Crystal record: Re2MoO9 (Cmmm)

This crystal was modelled from W2MoO9 (Cmmm; itself made from WO3 by substitution) by replacing W by Re.

How was it computed?
PBE: plane-wave DFT (VASP), gave the structure
PET-OMAD-S: machine-learned potential, relaxed for itself

Computing times, on virtual CPUs of a shared server
Method | k-points | One run
PBE (VASP) | 5×5×8 | 4.2 min on 2 CPUs
LAK (VASP) | 5×5×8 | 8 min on 4 CPUs
PET-OMAD-S | n/a | under 1 s on 1 CPU
One run is the wall time to compute the 12-atom cell from scratch, at fixed geometry with those k-points, plus any analysis of its bands, orbitals and charges, which differs between methods.

The density of states is a broadened average over interpolated bands, and can be 20% or more from the value at the Fermi level itself. The orbitals' densities at the program's own Fermi level add up to more than the PBE density of states. Two such values in three are over 10% too low, and some by half.

Where are the atoms?
data_Re2MoO9
_symmetry_space_group_name_H-M 'Cmmm'
_symmetry_Int_Tables_number 65
_cell_length_a 7.397
_cell_length_b 12.878
_cell_length_c 3.798
_cell_angle_alpha 90
_cell_angle_beta 90
_cell_angle_gamma 90
loop_
_atom_site_label
_atom_site_fract_x
_atom_site_fract_y
_atom_site_fract_z
O1 0 0.2146 0
O2 0.3216 0.109 0
O3 0.25 0.25 0.5
O4 0 0.5 0.5
Mo1 0 0.5 0
Re1 0.25 0.25 0

What does the calculation predict?
Property | PBE | PET-OMAD-S
Formation energy (eV/atom) | −1.669 | n/a
Volume per atom (Å³) | 15.07 | 14.62
Bulk modulus (GPa) | n/a | 181
Density of states within 0.4 eV of E_F (states/eV per atom) | 0.30 | n/a
Highest phonon at Γ (cm⁻¹) | n/a | 854

It has no band gap in PBE, and the states at the Fermi level are mainly Re d and O p.

What is known of its stability?
At 0 K, local-orbital PW91 in the program SIESTA finds no imaginary vibration at the zone centre.